Relaxed structures: NbRu3

In NbRu3, a fraction x of the Nb atoms was replaced by Ta. Every composition used one cell of 16 atoms with 4 of these sites, and the atoms and the lattice relaxed.

NbRu3 (Pm-3m), relaxed in r2SCAN (our DFT code):
{"group": "Pm-3m", "cell": {"a": 3.871}, "sites": [["Nb", "1a", 0, 0, 0], ["Ru", "3c", 0, 0.5, 0.5]]}

NbRu3 (Pm-3m), relaxed in GAM (VASP):
{"group": "Pm-3m", "cell": {"a": 3.889}, "sites": [["Nb", "1a", 0, 0, 0], ["Ru", "3c", 0, 0.5, 0.5]]}

NbRu3 (Pm-3m), relaxed in HSE06 (our DFT code):
{"group": "Pm-3m", "cell": {"a": 3.848}, "sites": [["Nb", "1a", 0, 0, 0], ["Ru", "3c", 0, 0.5, 0.5]]}

TaNb3Ru12 (Im-3m), relaxed in PBEsol (our DFT code):
{"group": "Im-3m", "cell": {"a": 7.704}, "sites": [["Nb", "6b", 0, 0, 0.5], ["Ru", "24h", 0, 0.2498, 0.2498], ["Ta", "2a", 0, 0, 0]]}

TaNb3Ru12 (Im-3m), relaxed in GAM (VASP):
{"group": "Im-3m", "cell": {"a": 7.779}, "sites": [["Nb", "6b", 0, 0, 0.5], ["Ru", "24h", 0, 0.2497, 0.2497], ["Ta", "2a", 0, 0, 0]]}

TaNb3Ru12 (Im-3m), relaxed in HSE06 (our DFT code):
{"group": "Im-3m", "cell": {"a": 7.698}, "sites": [["Nb", "6b", 0, 0, 0.5], ["Ru", "24h", 0, 0.2497, 0.2497], ["Ta", "2a", 0, 0, 0]]}

TaNbRu6 (P4/mmm), relaxed in r2SCAN (our DFT code):
{"group": "P4/mmm", "cell": {"a": 5.475, "c": 3.872}, "sites": [["Nb", "1c", 0.5, 0.5, 0], ["Ru", "2f", 0, 0.5, 0], ["Ru", "4k", 0.2493, 0.2493, 0.5], ["Ta", "1a", 0, 0, 0]]}

TaNbRu6 (P4/mmm), relaxed in PBEsol (our DFT code):
{"group": "P4/mmm", "cell": {"a": 5.448, "c": 3.852}, "sites": [["Nb", "1c", 0.5, 0.5, 0], ["Ru", "2f", 0, 0.5, 0], ["Ru", "4k", 0.2497, 0.2497, 0.5], ["Ta", "1a", 0, 0, 0]]}

TaNbRu6 (P4/mmm), relaxed in GAM (VASP):
{"group": "P4/mmm", "cell": {"a": 5.5, "c": 3.89}, "sites": [["Nb", "1c", 0.5, 0.5, 0], ["Ru", "2f", 0, 0.5, 0], ["Ru", "4k", 0.2495, 0.2495, 0.5], ["Ta", "1a", 0, 0, 0]]}

TaNbRu6 (P4/mmm), relaxed in HSE06 (our DFT code):
{"group": "P4/mmm", "cell": {"a": 5.445, "c": 3.85}, "sites": [["Nb", "1c", 0.5, 0.5, 0], ["Ru", "2f", 0, 0.5, 0], ["Ru", "4k", 0.2495, 0.2495, 0.5], ["Ta", "1a", 0, 0, 0]]}

Ta3NbRu12 (Im-3m), relaxed in PBEsol (our DFT code):
{"group": "Im-3m", "cell": {"a": 7.706}, "sites": [["Nb", "2a", 0, 0, 0], ["Ru", "24h", 0, 0.2501, 0.2501], ["Ta", "6b", 0, 0, 0.5]]}

Ta3NbRu12 (Im-3m), relaxed in GAM (VASP):
{"group": "Im-3m", "cell": {"a": 7.779}, "sites": [["Nb", "2a", 0, 0, 0], ["Ru", "24h", 0, 0.2502, 0.2502], ["Ta", "6b", 0, 0, 0.5]]}

Ta3NbRu12 (Im-3m), relaxed in HSE06 (our DFT code):
{"group": "Im-3m", "cell": {"a": 7.703}, "sites": [["Nb", "2a", 0, 0, 0], ["Ru", "24h", 0, 0.2502, 0.2502], ["Ta", "6b", 0, 0, 0.5]]}

TaRu3 (Pm-3m), relaxed in GAM (VASP):
{"group": "Pm-3m", "cell": {"a": 3.889}, "sites": [["Ru", "3c", 0, 0.5, 0.5], ["Ta", "1a", 0, 0, 0]]}
